Relaxed structures: Ta

In pure Ta, one Ta atom in 32 was replaced by Ba, Gd or Er. All runs used one cell of 32 atoms, in which the atoms and the lattice relaxed.

Ta (Im-3m), relaxed in PBEsol:
{"group": "Im-3m", "cell": {"a": 3.281}, "sites": [["Ta", "2a", 0, 0, 0]]}

Ba substituting for Ta in Ta (Im-3m), 1 in 32, relaxed in PBEsol:
{"group": "Fm-3m", "cell": {"a": 13.199}, "sites": [["Ba", "4a", 0, 0, 0], ["Ta", "4b", 0, 0, 0.5], ["Ta", "8c", 0.25, 0.25, 0.25], ["Ta", "24d", 0, 0.25, 0.25], ["Ta", "24e", 0, 0, 0.2537], ["Ta", "32f", 0.125, 0.125, 0.375], ["Ta", "32f", 0.1289, 0.1289, 0.1289]]}

Gd substituting for Ta in Ta (Im-3m), 1 in 32, spin-polarized, relaxed in PBEsol:
{"group": "Fm-3m", "cell": {"a": 13.175}, "sites": [["Gd", "4a", 0, 0, 0], ["Ta", "4b", 0, 0, 0.5], ["Ta", "8c", 0.25, 0.25, 0.25], ["Ta", "24d", 0, 0.25, 0.25], ["Ta", "24e", 0, 0, 0.2518], ["Ta", "32f", 0.1248, 0.1248, 0.3752], ["Ta", "32f", 0.128, 0.128, 0.128]]}
